Monoclinic Pd3Au2SnAs2 from first principles

Pd3Au2SnAs2 was modelled from Ni5SnAs2 (Immm) by replacing Ni by Au, then replacing 60% of the Au by Pd in an ordered pattern.

PBEsol: plane-wave DFT (our DFT code), gave the structure
HSE06: hybrid DFT (our DFT code), relaxed for itself
PET-MAD-S 1.6: machine-learned potential, relaxed for itself
r2SCAN: meta-GGA DFT (VASP), relaxed for itself

Computing times, on virtual CPUs of a shared AMD EPYC server
Method | k-points | One run
PBEsol (our DFT code) | 9×9×9 | 3.7 min on 1 CPU
mBEEF (VASP) | 9×9×9 | not given
r2SCAN (VASP) | 9×9×9 | not given
HSE06 (our DFT code) | 7×7×7 | 2.6 min on 8 CPUs
PET-MAD-S 1.6 | n/a | under 1 s on 1 CPU
One run is the wall time to compute the 8-atom cell from scratch, at fixed geometry with those k-points, plus any analysis of its bands, orbitals and charges, which differs between methods.

A machine-learned potential finds that this structure, once disturbed, distorts and gains at least 19 meV per atom. HSE06 tends to make a metal's bands too wide and its moments too large, so a GGA is often nearer to measurement. The density of states is a broadened average over interpolated bands, and can be 20% or more from the value at the Fermi level itself.

data_Pd3Au2SnAs2
_symmetry_space_group_name_H-M 'Cm'
_symmetry_Int_Tables_number 8
_cell_length_a 15.266
_cell_length_b 3.397
_cell_length_c 5.713
_cell_angle_alpha 90
_cell_angle_beta 109.77
_cell_angle_gamma 90
loop_
_atom_site_label
_atom_site_fract_x
_atom_site_fract_y
_atom_site_fract_z
Au1 0.0006 0 0.9949
Au2 0.3776 0 0.1412
Pd1 0.6359 0 0.885
Pd2 0.3717 0 0.6374
Pd3 0.6199 0 0.363
As1 0.2201 0 0.2275
As2 0.7684 0 0.7319
Sn1 0.0058 0 0.5191

Property | Method and value
Formation energy (eV/atom) | PBEsol gives −0.219, HSE06 gives −0.282, PET-MAD-S 1.6 gives −0.179, r2SCAN gives −0.187
Volume per atom (Å³) | PBEsol gives 17.42, HSE06 gives 17.70, PET-MAD-S 1.6 gives 18.06, r2SCAN gives 18.29
Bulk modulus (GPa) | PET-MAD-S 1.6 gives 85
Density of states within 0.4 eV of E_F (states/eV per atom) | PBEsol gives 0.40, HSE06 gives 0.29, r2SCAN gives 0.39

It has no band gap in PBEsol. It has none in HSE06 either.

At 0 K, PET-MAD-S 1.6 finds it unstable, with imaginary vibration in a supercell of 32 atoms (down to 27i cm⁻¹).